Relaxed structures: NbMo3S2Se6

In NbMo3S2Se6, every Mo atom was replaced by Sn or W. Each began in the structure of NbMo3S2Se6, and the atoms and the lattice relaxed within its symmetry.

NbMo3S2Se6 (P3m1), relaxed in vdW-DF3-opt2 (Quantum ESPRESSO):
{"group": "P3m1", "cell": {"a": 3.299, "c": 25.571}, "sites": [["Mo", "1b", "1/3", "2/3", 0.123], ["Mo", "1c", "2/3", "1/3", 0.3784], ["Mo", "1c", "2/3", "1/3", 0.8793], ["Nb", "1b", "1/3", "2/3", 0.6237], ["S", "1b", "1/3", "2/3", 0.4375], ["S", "1b", "1/3", "2/3", 0.9383], ["Se", "1b", "1/3", "2/3", 0.3127], ["Se", "1b", "1/3", "2/3", 0.8136], ["Se", "1c", "2/3", "1/3", 0.0578], ["Se", "1c", "2/3", "1/3", 0.1881], ["Se", "1c", "2/3", "1/3", 0.5562], ["Se", "1c", "2/3", "1/3", 0.6913]]}

NbMo3S2Se6 (P3m1), relaxed in LDA (VASP):
{"group": "P3m1", "cell": {"a": 3.256, "c": 24.986}, "sites": [["Mo", "1b", "1/3", "2/3", 0.1231], ["Mo", "1c", "2/3", "1/3", 0.3783], ["Mo", "1c", "2/3", "1/3", 0.8792], ["Nb", "1b", "1/3", "2/3", 0.6241], ["S", "1b", "1/3", "2/3", 0.438], ["S", "1b", "1/3", "2/3", 0.939], ["Se", "1b", "1/3", "2/3", 0.3113], ["Se", "1b", "1/3", "2/3", 0.8122], ["Se", "1c", "2/3", "1/3", 0.0568], ["Se", "1c", "2/3", "1/3", 0.1895], ["Se", "1c", "2/3", "1/3", 0.5549], ["Se", "1c", "2/3", "1/3", 0.6936]]}

NbMo3S2Se6 (P3m1), relaxed in r2SCAN+D3(BJ)+SOC (our DFT code):
{"group": "P3m1", "cell": {"a": 3.305, "c": 25.562}, "sites": [["Mo", "1b", "1/3", "2/3", 0.1232], ["Mo", "1c", "2/3", "1/3", 0.3781], ["Mo", "1c", "2/3", "1/3", 0.8792], ["Nb", "1b", "1/3", "2/3", 0.6238], ["S", "1b", "1/3", "2/3", 0.4367], ["S", "1b", "1/3", "2/3", 0.9377], ["Se", "1b", "1/3", "2/3", 0.3129], ["Se", "1b", "1/3", "2/3", 0.8139], ["Se", "1c", "2/3", "1/3", 0.0585], ["Se", "1c", "2/3", "1/3", 0.1879], ["Se", "1c", "2/3", "1/3", 0.5568], ["Se", "1c", "2/3", "1/3", 0.6911]]}

NbSn3S2Se6 (P3m1), unstable to distortion according to a learned potential, relaxed in r2SCAN+D3(BJ) (our DFT code):
{"group": "P3m1", "cell": {"a": 3.635, "c": 25.117}, "sites": [["Nb", "1b", "1/3", "2/3", 0.624], ["S", "1b", "1/3", "2/3", 0.4434], ["S", "1b", "1/3", "2/3", 0.9394], ["Se", "1b", "1/3", "2/3", 0.3113], ["Se", "1b", "1/3", "2/3", 0.8073], ["Se", "1c", "2/3", "1/3", 0.0547], ["Se", "1c", "2/3", "1/3", 0.1921], ["Se", "1c", "2/3", "1/3", 0.5601], ["Se", "1c", "2/3", "1/3", 0.688], ["Sn", "1b", "1/3", "2/3", 0.1232], ["Sn", "1c", "2/3", "1/3", 0.3804], ["Sn", "1c", "2/3", "1/3", 0.8763]]}

NbSn3S2Se6 (P3m1), unstable to distortion according to a learned potential, relaxed in rVV10 (our DFT code) (doubtful: it relaxed to a cell whose proportions differ from the given one's by over 8%):
{"group": "P3m1", "cell": {"a": 3.759, "c": 23.901}, "sites": [["Nb", "1b", "1/3", "2/3", 0.6241], ["S", "1b", "1/3", "2/3", 0.4426], ["S", "1b", "1/3", "2/3", 0.947], ["Se", "1b", "1/3", "2/3", 0.2987], ["Se", "1b", "1/3", "2/3", 0.8041], ["Se", "1c", "2/3", "1/3", 0.0527], ["Se", "1c", "2/3", "1/3", 0.2022], ["Se", "1c", "2/3", "1/3", 0.5575], ["Se", "1c", "2/3", "1/3", 0.6906], ["Sn", "1b", "1/3", "2/3", 0.1256], ["Sn", "1c", "2/3", "1/3", 0.3762], ["Sn", "1c", "2/3", "1/3", 0.8787]]}

NbSn3S2Se6 (P3m1), unstable to distortion according to a learned potential, relaxed in LDA (VASP) (doubtful: it relaxed to a cell whose proportions differ from the given one's by over 8%):
{"group": "P3m1", "cell": {"a": 3.64, "c": 22.974}, "sites": [["Nb", "1b", "1/3", "2/3", 0.6247], ["S", "1b", "1/3", "2/3", 0.4448], ["S", "1b", "1/3", "2/3", 0.9485], ["Se", "1b", "1/3", "2/3", 0.2982], ["Se", "1b", "1/3", "2/3", 0.8022], ["Se", "1c", "2/3", "1/3", 0.0501], ["Se", "1c", "2/3", "1/3", 0.2025], ["Se", "1c", "2/3", "1/3", 0.5566], ["Se", "1c", "2/3", "1/3", 0.6927], ["Sn", "1b", "1/3", "2/3", 0.1249], ["Sn", "1c", "2/3", "1/3", 0.3765], ["Sn", "1c", "2/3", "1/3", 0.8782]]}

NbSn3S2Se6 (P3m1), unstable to distortion according to a learned potential, relaxed in r2SCAN+D3(BJ)+SOC (our DFT code):
{"group": "P3m1", "cell": {"a": 3.635, "c": 25.108}, "sites": [["Nb", "1b", "1/3", "2/3", 0.6241], ["S", "1b", "1/3", "2/3", 0.4435], ["S", "1b", "1/3", "2/3", 0.9394], ["Se", "1b", "1/3", "2/3", 0.3113], ["Se", "1b", "1/3", "2/3", 0.8072], ["Se", "1c", "2/3", "1/3", 0.0545], ["Se", "1c", "2/3", "1/3", 0.192], ["Se", "1c", "2/3", "1/3", 0.5601], ["Se", "1c", "2/3", "1/3", 0.6881], ["Sn", "1b", "1/3", "2/3", 0.1231], ["Sn", "1c", "2/3", "1/3", 0.3805], ["Sn", "1c", "2/3", "1/3", 0.8763]]}

NbSn3S2Se6 (P3m1), unstable to distortion according to a learned potential, relaxed in HSE06+D3(BJ) (our DFT code):
{"group": "P3m1", "cell": {"a": 3.582, "c": 24.258}, "sites": [["Nb", "1b", "1/3", "2/3", 0.6243], ["S", "1b", "1/3", "2/3", 0.4451], ["S", "1b", "1/3", "2/3", 0.9403], ["Se", "1b", "1/3", "2/3", 0.3094], ["Se", "1b", "1/3", "2/3", 0.8047], ["Se", "1c", "2/3", "1/3", 0.0534], ["Se", "1c", "2/3", "1/3", 0.1945], ["Se", "1c", "2/3", "1/3", 0.5583], ["Se", "1c", "2/3", "1/3", 0.6902], ["Sn", "1b", "1/3", "2/3", 0.1237], ["Sn", "1c", "2/3", "1/3", 0.3804], ["Sn", "1c", "2/3", "1/3", 0.8756]]}

NbW3S2Se6 (P3m1), relaxed in r2SCAN+D3(BJ) (our DFT code) (doubtful: two programs disagree under rVV10):
{"group": "P3m1", "cell": {"a": 3.3, "c": 25.674}, "sites": [["Nb", "1b", "1/3", "2/3", 0.6238], ["S", "1b", "1/3", "2/3", 0.4369], ["S", "1b", "1/3", "2/3", 0.9373], ["Se", "1b", "1/3", "2/3", 0.3132], ["Se", "1b", "1/3", "2/3", 0.8136], ["Se", "1c", "2/3", "1/3", 0.0585], ["Se", "1c", "2/3", "1/3", 0.188], ["Se", "1c", "2/3", "1/3", 0.5571], ["Se", "1c", "2/3", "1/3", 0.6908], ["W", "1b", "1/3", "2/3", 0.1233], ["W", "1c", "2/3", "1/3", 0.3784], ["W", "1c", "2/3", "1/3", 0.8789]]}

NbW3S2Se6 (P3m1), relaxed in rVV10 (our DFT code) (doubtful: two programs disagree under rVV10):
{"group": "P3m1", "cell": {"a": 3.351, "c": 25.899}, "sites": [["Nb", "1b", "1/3", "2/3", 0.6238], ["S", "1b", "1/3", "2/3", 0.4371], ["S", "1b", "1/3", "2/3", 0.9382], ["Se", "1b", "1/3", "2/3", 0.3123], ["Se", "1b", "1/3", "2/3", 0.8134], ["Se", "1c", "2/3", "1/3", 0.0577], ["Se", "1c", "2/3", "1/3", 0.1887], ["Se", "1c", "2/3", "1/3", 0.5564], ["Se", "1c", "2/3", "1/3", 0.6915], ["W", "1b", "1/3", "2/3", 0.1232], ["W", "1c", "2/3", "1/3", 0.3783], ["W", "1c", "2/3", "1/3", 0.8794]]}

NbW3S2Se6 (P3m1), relaxed in vdW-DF3-opt2 (Quantum ESPRESSO):
{"group": "P3m1", "cell": {"a": 3.298, "c": 25.694}, "sites": [["Nb", "1b", "1/3", "2/3", 0.6238], ["S", "1b", "1/3", "2/3", 0.4377], ["S", "1b", "1/3", "2/3", 0.938], ["Se", "1b", "1/3", "2/3", 0.3129], ["Se", "1b", "1/3", "2/3", 0.8132], ["Se", "1c", "2/3", "1/3", 0.0578], ["Se", "1c", "2/3", "1/3", 0.1882], ["Se", "1c", "2/3", "1/3", 0.5566], ["Se", "1c", "2/3", "1/3", 0.6911], ["W", "1b", "1/3", "2/3", 0.123], ["W", "1c", "2/3", "1/3", 0.3786], ["W", "1c", "2/3", "1/3", 0.8789]]}

NbW3S2Se6 (P3m1), relaxed in LDA (VASP):
{"group": "P3m1", "cell": {"a": 3.256, "c": 25.151}, "sites": [["Nb", "1b", "1/3", "2/3", 0.6241], ["S", "1b", "1/3", "2/3", 0.4383], ["S", "1b", "1/3", "2/3", 0.9387], ["Se", "1b", "1/3", "2/3", 0.3116], ["Se", "1b", "1/3", "2/3", 0.8119], ["Se", "1c", "2/3", "1/3", 0.0568], ["Se", "1c", "2/3", "1/3", 0.1896], ["Se", "1c", "2/3", "1/3", 0.5553], ["Se", "1c", "2/3", "1/3", 0.6931], ["W", "1b", "1/3", "2/3", 0.1232], ["W", "1c", "2/3", "1/3", 0.3785], ["W", "1c", "2/3", "1/3", 0.8789]]}

NbW3S2Se6 (P3m1), relaxed in r2SCAN+D3(BJ)+SOC (our DFT code):
{"group": "P3m1", "cell": {"a": 3.3, "c": 25.672}, "sites": [["Nb", "1b", "1/3", "2/3", 0.6239], ["S", "1b", "1/3", "2/3", 0.4369], ["S", "1b", "1/3", "2/3", 0.9373], ["Se", "1b", "1/3", "2/3", 0.3132], ["Se", "1b", "1/3", "2/3", 0.8136], ["Se", "1c", "2/3", "1/3", 0.0585], ["Se", "1c", "2/3", "1/3", 0.188], ["Se", "1c", "2/3", "1/3", 0.5571], ["Se", "1c", "2/3", "1/3", 0.6909], ["W", "1b", "1/3", "2/3", 0.1233], ["W", "1c", "2/3", "1/3", 0.3784], ["W", "1c", "2/3", "1/3", 0.8789]]}

NbW3S2Se6 (P3m1), relaxed in HSE06+D3(BJ) (our DFT code):
{"group": "P3m1", "cell": {"a": 3.24, "c": 24.661}, "sites": [["Nb", "1b", "1/3", "2/3", 0.6241], ["S", "1b", "1/3", "2/3", 0.4391], ["S", "1b", "1/3", "2/3", 0.94], ["Se", "1b", "1/3", "2/3", 0.31], ["Se", "1b", "1/3", "2/3", 0.8109], ["Se", "1c", "2/3", "1/3", 0.056], ["Se", "1c", "2/3", "1/3", 0.1911], ["Se", "1c", "2/3", "1/3", 0.5546], ["Se", "1c", "2/3", "1/3", 0.6937], ["W", "1b", "1/3", "2/3", 0.1236], ["W", "1c", "2/3", "1/3", 0.378], ["W", "1c", "2/3", "1/3", 0.8789]]}

NbSn3S2Se6 (P3m1), held on the lattice of NbMo3S2Se6, relaxed in r2SCAN+D3(BJ) (our DFT code):
{"group": "P3m1", "cell": {"a": 3.305, "c": 25.559}, "sites": [["Nb", "1b", "1/3", "2/3", 0.6232], ["S", "1b", "1/3", "2/3", 0.4482], ["S", "1b", "1/3", "2/3", 0.9384], ["Se", "1b", "1/3", "2/3", 0.3107], ["Se", "1b", "1/3", "2/3", 0.8015], ["Se", "1c", "2/3", "1/3", 0.0487], ["Se", "1c", "2/3", "1/3", 0.1998], ["Se", "1c", "2/3", "1/3", 0.5565], ["Se", "1c", "2/3", "1/3", 0.6899], ["Sn", "1b", "1/3", "2/3", 0.1241], ["Sn", "1c", "2/3", "1/3", 0.3846], ["Sn", "1c", "2/3", "1/3", 0.8745]]}

NbSn3S2Se6 (P3m1), held on the lattice of NbMo3S2Se6, relaxed in rVV10 (our DFT code):
{"group": "P3m1", "cell": {"a": 3.356, "c": 25.789}, "sites": [["Nb", "1b", "1/3", "2/3", 0.6227], ["S", "1b", "1/3", "2/3", 0.4507], ["S", "1b", "1/3", "2/3", 0.9409], ["Se", "1b", "1/3", "2/3", 0.3065], ["Se", "1b", "1/3", "2/3", 0.7986], ["Se", "1c", "2/3", "1/3", 0.0436], ["Se", "1c", "2/3", "1/3", 0.206], ["Se", "1c", "2/3", "1/3", 0.5555], ["Se", "1c", "2/3", "1/3", 0.6899], ["Sn", "1b", "1/3", "2/3", 0.1235], ["Sn", "1c", "2/3", "1/3", 0.3864], ["Sn", "1c", "2/3", "1/3", 0.8758]]}

NbSn3S2Se6 (P3m1), held on the lattice of NbMo3S2Se6, relaxed in LDA (VASP):
{"group": "P3m1", "cell": {"a": 3.256, "c": 24.989}, "sites": [["Nb", "1b", "1/3", "2/3", 0.6217], ["S", "1b", "1/3", "2/3", 0.4502], ["S", "1b", "1/3", "2/3", 0.9459], ["Se", "1b", "1/3", "2/3", 0.2954], ["Se", "1b", "1/3", "2/3", 0.7987], ["Se", "1c", "2/3", "1/3", 0.043], ["Se", "1c", "2/3", "1/3", 0.2153], ["Se", "1c", "2/3", "1/3", 0.5526], ["Se", "1c", "2/3", "1/3", 0.6907], ["Sn", "1b", "1/3", "2/3", 0.1241], ["Sn", "1c", "2/3", "1/3", 0.3841], ["Sn", "1c", "2/3", "1/3", 0.8782]]}

NbSn3S2Se6 (P3m1), held on the lattice of NbMo3S2Se6, relaxed in r2SCAN+D3(BJ)+SOC (our DFT code):
{"group": "P3m1", "cell": {"a": 3.305, "c": 25.564}, "sites": [["Nb", "1b", "1/3", "2/3", 0.6232], ["S", "1b", "1/3", "2/3", 0.4481], ["S", "1b", "1/3", "2/3", 0.9385], ["Se", "1b", "1/3", "2/3", 0.3106], ["Se", "1b", "1/3", "2/3", 0.8015], ["Se", "1c", "2/3", "1/3", 0.0486], ["Se", "1c", "2/3", "1/3", 0.1998], ["Se", "1c", "2/3", "1/3", 0.5565], ["Se", "1c", "2/3", "1/3", 0.6899], ["Sn", "1b", "1/3", "2/3", 0.1241], ["Sn", "1c", "2/3", "1/3", 0.3845], ["Sn", "1c", "2/3", "1/3", 0.8746]]}

NbSn3S2Se6 (P3m1), held on the lattice of NbMo3S2Se6, relaxed in HSE06+D3(BJ) (our DFT code):
{"group": "P3m1", "cell": {"a": 3.237, "c": 24.596}, "sites": [["Nb", "1b", "1/3", "2/3", 0.6235], ["S", "1b", "1/3", "2/3", 0.4511], ["S", "1b", "1/3", "2/3", 0.9401], ["Se", "1b", "1/3", "2/3", 0.3075], ["Se", "1b", "1/3", "2/3", 0.7981], ["Se", "1c", "2/3", "1/3", 0.0443], ["Se", "1c", "2/3", "1/3", 0.2056], ["Se", "1c", "2/3", "1/3", 0.5542], ["Se", "1c", "2/3", "1/3", 0.6926], ["Sn", "1b", "1/3", "2/3", 0.1246], ["Sn", "1c", "2/3", "1/3", 0.3851], ["Sn", "1c", "2/3", "1/3", 0.8734]]}
